Relaxed structures: CSe2

Hydrostatic pressure was applied to CSe2. The atoms and the lattice relaxed at each pressure.

CSe2 (P42/mnm), at 1.5 GPa, relaxed in rev-vdW-DF2 (VASP):
{"group": "P4_2/mnm", "cell": {"a": 5.186, "c": 5.713}, "sites": [["C", "2a", 0, 0, 0], ["Se", "4f", 0.2324, 0.2324, 0]]}

CSe2 (P42/mnm), at 1.5 GPa, relaxed in LDA (SIESTA):
{"group": "P4_2/mnm", "cell": {"a": 5.104, "c": 5.561}, "sites": [["C", "2a", 0, 0, 0], ["Se", "4f", 0.238, 0.238, 0]]}

CSe2 (P42/mnm), at 3 GPa, relaxed in rev-vdW-DF2 (VASP):
{"group": "P4_2/mnm", "cell": {"a": 5.031, "c": 5.583}, "sites": [["C", "2a", 0, 0, 0], ["Se", "4f", 0.2393, 0.2393, 0]]}

CSe2 (P42/mnm), at 3 GPa, relaxed in LDA (SIESTA):
{"group": "P4_2/mnm", "cell": {"a": 4.966, "c": 5.48}, "sites": [["C", "2a", 0, 0, 0], ["Se", "4f", 0.2443, 0.2443, 0]]}

CSe2 (P42/mnm), at 4.5 GPa, relaxed in r2SCAN+D3(BJ) (VASP) (doubtful):
{"group": "P4_2/mnm", "cell": {"a": 4.945, "c": 5.551}, "sites": [["C", "2a", 0, 0, 0], ["Se", "4f", 0.2409, 0.2409, 0]]}

CSe2 (P42/mnm), at 4.5 GPa, relaxed in rev-vdW-DF2 (VASP):
{"group": "P4_2/mnm", "cell": {"a": 4.931, "c": 5.478}, "sites": [["C", "2a", 0, 0, 0], ["Se", "4f", 0.2439, 0.2439, 0]]}

CSe2 (P42/mnm), at 4.5 GPa, relaxed in HSE06+D3 (VASP):
{"group": "P4_2/mnm", "cell": {"a": 4.978, "c": 5.577}, "sites": [["C", "2a", 0, 0, 0], ["Se", "4f", 0.2383, 0.2383, 0]]}

CSe2 (P42/mnm), at 4.5 GPa, relaxed in LDA (SIESTA):
{"group": "P4_2/mnm", "cell": {"a": 4.88, "c": 5.397}, "sites": [["C", "2a", 0, 0, 0], ["Se", "4f", 0.2484, 0.2484, 0]]}

CSe2 (P42/mnm), at 6 GPa, relaxed in r2SCAN+D3(BJ) (VASP) (doubtful):
{"group": "P4_2/mnm", "cell": {"a": 4.869, "c": 5.467}, "sites": [["C", "2a", 0, 0, 0], ["Se", "4f", 0.2445, 0.2445, 0]]}

CSe2 (P42/mnm), at 6 GPa, relaxed in rev-vdW-DF2 (VASP):
{"group": "P4_2/mnm", "cell": {"a": 4.857, "c": 5.391}, "sites": [["C", "2a", 0, 0, 0], ["Se", "4f", 0.2473, 0.2473, 0]]}

CSe2 (P42/mnm), at 6 GPa, relaxed in HSE06+D3 (VASP):
{"group": "P4_2/mnm", "cell": {"a": 4.883, "c": 5.471}, "sites": [["C", "2a", 0, 0, 0], ["Se", "4f", 0.2426, 0.2426, 0]]}

CSe2 (P42/mnm), at 6 GPa, relaxed in LDA (SIESTA):
{"group": "P4_2/mnm", "cell": {"a": 4.821, "c": 5.312}, "sites": [["C", "2a", 0, 0, 0], ["Se", "4f", 0.2488, 0.7512, 0.5]]}
